Orthorhombic W2HfTiO8 from first principles

W2HfTiO8 was built from WTiO4 (Cmmm; itself made from TiO2 by substitution) by making a 2 + 2 superlattice of Ti and Hf (100) planes ({110} on the underlying tetragonal axes).

We optimised the atoms and lattice with plane-wave PBE in GPAW, keeping the symmetry. For comparison we relaxed it with the machine-learned potential PET-OMAD-S.

Computing times, on virtual CPUs of a shared server
Method | k-points | One run
PBE (GPAW) | 12×5×3 | 11 min on 8 CPUs
PET-OMAD-S | n/a | under 1 s on 1 CPU
One run is the wall time to compute the 24-atom cell from scratch, at fixed geometry with those k-points, plus any analysis of its bands, orbitals and charges, which differs between methods.

The density of states is a broadened average over interpolated bands, and can be 20% or more from the value at the Fermi level itself.

Property | Method and value
Formation energy (eV/atom) | PBE gives −2.422
Volume per atom (Å³) | PBE gives 11.69, PET-OMAD-S gives 11.31
Bulk modulus (GPa) | PET-OMAD-S gives 233
Density of states within 0.4 eV of E_F (states/eV per atom) | PBE gives 0.54

It has no band gap in PBE, and the states at the Fermi level are mainly W d and Ti d.

At 0 K, PET-OMAD-S finds it unstable, with imaginary vibration in a supercell of 48 atoms (down to 248i cm⁻¹).

Orthorhombic, Pmma (No. 51), with a = 6.950 Å, b = 2.974 Å, c = 13.573 Å
O 2f (3/4, 1/2, 0.0179), 2f (1/4, 1/2, 0.4779), 2f (3/4, 1/2, 0.2287), 2f (1/4, 1/2, 0.2746), 4i (0.053, 0, 0.1206), 4i (0.046, 0, 0.6275)
Hf 2e (3/4, 0, 0.1223)
Ti 2e (1/4, 0, 0.3779)
W 2f (1/4, 1/2, 0.1351), 2f (1/4, 1/2, 0.6204)